Relaxed structures: GaSb

Films of GaSb with (100) faces were cut to different thicknesses. Each has the bulk's composition, and bare surfaces. The in-plane lattice was held at the bulk's, and all atoms relaxed.

The (100) surface of GaSb (I-4m2), 5.4 Å film, relaxed in PBEsol (VASP):
4
Lattice="5.4395 0 0 0 3.0854 0 0 0 15.7198" pbc="T T F"
Sb 2.72 1.928 6.135
Ga 0 1.928 7.095
Ga 2.72 0.386 8.624
Sb 0 0.386 9.585

The (100) surface of GaSb (I-4m2), 10.9 Å film, relaxed in PBEsol (VASP):
8
Lattice="5.4395 0 0 0 3.0854 0 0 0 21.1594" pbc="T T F"
Sb 2.72 1.927 6.075
Ga 0 1.926 6.96
Ga 2.72 0.39 8.592
Sb 0 0.385 9.45
Sb 2.72 1.927 11.709
Ga 0 1.933 12.568
Ga 2.72 0.383 14.199
Sb 0 0.385 15.084

The (100) surface of GaSb (I-4m2), 16.3 Å film, relaxed in PBEsol (VASP):
12
Lattice="5.4395 0 0 0 3.0854 0 0 0 26.5989" pbc="T T F"
Sb 2.72 1.542 6.27
Ga 0 1.764 6.849
Ga 2.72 0.903 8.978
Sb 0 0.127 9.343
Sb 2.72 1.669 11.818
Ga 0 2.479 12.081
Ga 2.72 0.937 14.518
Sb 0 0.126 14.781
Sb 2.72 1.67 17.256
Ga 0 2.446 17.621
Ga 2.72 0.222 19.75
Sb 0 3.085 20.329

The (100) surface of GaSb (I-4m2), 21.8 Å film, relaxed in PBEsol (VASP):
16
Lattice="5.4395 0 0 0 3.0854 0 0 0 32.0385" pbc="T T F"
Sb 2.72 1.558 6.27
Ga 0 1.72 6.884
Ga 2.72 0.891 8.987
Sb 0 0.107 9.364
Sb 2.72 1.633 11.853
Ga 0 2.258 12.077
Ga 2.72 0.92 14.568
Sb 0 0.17 14.724
Sb 2.72 1.713 17.315
Ga 0 2.462 17.471
Ga 2.72 0.715 19.962
Sb 0 0.09 20.185
Sb 2.72 1.649 22.675
Ga 0 2.434 23.051
Ga 2.72 0.177 25.155
Sb 0 0.015 25.768
